Relaxed structures: RuRh

Films of RuRh with (11-20) faces were cut to different thicknesses. Each has the bulk's composition, and bare surfaces. Indices refer to the conventional cell of the ordered crystal (R-3m). On the cubic axes of the simpler crystal in which Ru and Rh aren't told apart, (11-20) is of the type {110}. The in-plane lattice was held at the bulk's, and all atoms relaxed.

RuRh (R-3m), relaxed in PBE (Quantum ESPRESSO):
{"group": "R-3m", "cell": {"a": 2.692, "c": 13.295}, "sites": [["Rh", "3b", 0, 0, 0.5], ["Ru", "3a", 0, 0, 0]]}

The (11-20) surface of RuRh (R-3m), 4.0 Å film, relaxed in PBE (Quantum ESPRESSO):
6
Lattice="4.6964 0.0044 0 -1.5474 4.3987 0 0 0 15.6948" pbc="T T F"
Rh 2.348 0.002 6.594
Ru -0.774 2.199 6.634
Ru 0 0 7.847
Rh 1.575 2.202 7.847
Rh 2.348 0.002 9.1
Ru -0.774 2.199 9.061

The (11-20) surface of RuRh (R-3m), 5.4 Å film, relaxed in PBE (Quantum ESPRESSO):
8
Lattice="4.6964 0.0044 0 -1.5474 4.3987 0 0 0 17.0421" pbc="T T F"
Rh 2.348 0.002 6.6
Ru -0.774 2.199 6.723
Rh 1.575 2.202 7.71
Ru 0 0 7.755
Rh 2.348 0.002 9.332
Ru -0.774 2.199 9.287
Ru 0 0 10.319
Rh 1.575 2.202 10.442

The (11-20) surface of RuRh (R-3m), 6.7 Å film, relaxed in PBE (Quantum ESPRESSO):
10
Lattice="4.6964 0.0044 0 -1.5474 4.3987 0 0 0 18.3895" pbc="T T F"
Rh 2.348 0.002 6.589
Ru -0.774 2.199 6.678
Ru 0 0 7.802
Rh 1.575 2.202 7.763
Rh 2.348 0.002 9.195
Ru -0.774 2.199 9.195
Ru 0 0 10.588
Rh 1.575 2.202 10.626
Ru -0.774 2.199 11.711
Rh 2.348 0.002 11.801

The (11-20) surface of RuRh (R-3m), 8.1 Å film, relaxed in PBE (Quantum ESPRESSO):
12
Lattice="4.6964 0.0044 0 -1.5474 4.3987 0 0 0 19.7369" pbc="T T F"
Rh 2.348 0.002 6.572
Ru -0.774 2.199 6.702
Ru 0 0 7.793
Rh 1.575 2.202 7.831
Rh 2.348 0.002 9.164
Ru -0.774 2.199 9.231
Ru 0 0 10.506
Rh 1.575 2.202 10.573
Rh 2.348 0.002 11.906
Ru -0.774 2.199 11.944
Ru 0 0 13.035
Rh 1.575 2.202 13.165
